Relaxed structures: TiWN2

One point defect at a time was put into TiWN2: N vacancy (next to 4 W); Ti vacancy (site 2 of 2). The perfect cell has 32 atoms. Its lattice was held, and the atoms relaxed.

A neutral N vacancy (next to 4 W) in TiWN2 (P3m1), 32-atom cell, relaxed in r2SCAN:
{"group": "P3m1", "cell": {"a": 6.141, "c": 11.644}, "sites": [["N", "1a", 0, 0, 0.7394], ["N", "1b", "1/3", "2/3", 0.5037], ["N", "1b", "1/3", "2/3", 0.9826], ["N", "3d", 0.0007, 0.5004, 0.7394], ["N", "3d", 0.3283, 0.1642, 0.9804], ["N", "3d", 0.33, 0.165, 0.499], ["N", "3d", 0.503, 0.006, 0.243], ["Ti", "1a", 0, 0, 0.5677], ["Ti", "1b", "1/3", "2/3", 0.8132], ["Ti", "3d", 0.3328, 0.1664, 0.8126], ["Ti", "3d", 0.5013, 0.0026, 0.5668], ["W", "1a", 0, 0, 0.0839], ["W", "1b", "1/3", "2/3", 0.3306], ["W", "3d", 0.326, 0.163, 0.3273], ["W", "3d", 0.5014, 0.0028, 0.078]]}

A neutral N vacancy (next to 4 W) in TiWN2 (P3m1), 32-atom cell, relaxed in r2SCAN+SOC:
{"group": "P3m1", "cell": {"a": 6.14, "c": 11.646}, "sites": [["N", "1a", 0, 0, 0.7395], ["N", "1b", "1/3", "2/3", 0.5033], ["N", "1b", "1/3", "2/3", 0.9825], ["N", "3d", 0.0008, 0.5004, 0.7393], ["N", "3d", 0.3284, 0.1642, 0.9804], ["N", "3d", 0.3302, 0.1651, 0.499], ["N", "3d", 0.5031, 0.0063, 0.243], ["Ti", "1a", 0, 0, 0.5678], ["Ti", "1b", "1/3", "2/3", 0.8131], ["Ti", "3d", 0.3329, 0.1665, 0.8125], ["Ti", "3d", 0.5012, 0.0024, 0.5669], ["W", "1a", 0, 0, 0.0842], ["W", "1b", "1/3", "2/3", 0.3305], ["W", "3d", 0.3255, 0.1628, 0.3273], ["W", "3d", 0.5014, 0.0029, 0.0779]]}

A neutral Ti vacancy (site 2 of 2) in TiWN2 (P3m1), 32-atom cell, relaxed in r2SCAN:
{"group": "P3m1", "cell": {"a": 6.141, "c": 11.644}, "sites": [["N", "1a", 0, 0, 0.2595], ["N", "1a", 0, 0, 0.7661], ["N", "1b", "1/3", "2/3", 0.5058], ["N", "1b", "1/3", "2/3", 0.9748], ["N", "3d", 0.0124, 0.5062, 0.2388], ["N", "3d", 0.3207, 0.1604, 0.5019], ["N", "3d", 0.325, 0.1625, 0.9796], ["N", "3d", 0.5003, 0.0006, 0.735], ["Ti", "1b", "1/3", "2/3", 0.8043], ["Ti", "3d", 0.3376, 0.1688, 0.8107], ["Ti", "3d", 0.5035, 0.0071, 0.5555], ["W", "1a", 0, 0, 0.0906], ["W", "1b", "1/3", "2/3", 0.3345], ["W", "3d", 0.3652, 0.1826, 0.3369], ["W", "3d", 0.5012, 0.0024, 0.0727]]}

A neutral Ti vacancy (site 2 of 2) in TiWN2 (P3m1), 32-atom cell, relaxed in PBEsol:
{"group": "P3m1", "cell": {"a": 6.098, "c": 11.626}, "sites": [["N", "1a", 0, 0, 0.2597], ["N", "1a", 0, 0, 0.7647], ["N", "1b", "1/3", "2/3", 0.5044], ["N", "1b", "1/3", "2/3", 0.9732], ["N", "3d", 0.0105, 0.5052, 0.2388], ["N", "3d", 0.3182, 0.1591, 0.5012], ["N", "3d", 0.322, 0.161, 0.9807], ["N", "3d", 0.5013, 0.0027, 0.7343], ["Ti", "1b", "1/3", "2/3", 0.8033], ["Ti", "3d", 0.3375, 0.1687, 0.8117], ["Ti", "3d", 0.5039, 0.0078, 0.5574], ["W", "1a", 0, 0, 0.0904], ["W", "1b", "1/3", "2/3", 0.3345], ["W", "3d", 0.0008, 0.5004, 0.0724], ["W", "3d", 0.3599, 0.18, 0.3364]]}

A neutral Ti vacancy (site 2 of 2) in TiWN2 (P3m1), 32-atom cell, relaxed in r2SCAN+SOC:
{"group": "P3m1", "cell": {"a": 6.14, "c": 11.646}, "sites": [["N", "1a", 0, 0, 0.2594], ["N", "1a", 0, 0, 0.7647], ["N", "1b", "1/3", "2/3", 0.5072], ["N", "1b", "1/3", "2/3", 0.9755], ["N", "3d", 0.0151, 0.5075, 0.2386], ["N", "3d", 0.3213, 0.1606, 0.5016], ["N", "3d", 0.3245, 0.1622, 0.9792], ["N", "3d", 0.5003, 0.0007, 0.7352], ["Ti", "1b", "1/3", "2/3", 0.805], ["Ti", "3d", 0.3368, 0.1684, 0.8104], ["Ti", "3d", 0.5039, 0.0077, 0.5561], ["W", "1a", 0, 0, 0.0901], ["W", "1b", "1/3", "2/3", 0.3365], ["W", "3d", 0.3645, 0.1822, 0.3366], ["W", "3d", 0.5018, 0.0035, 0.0725]]}
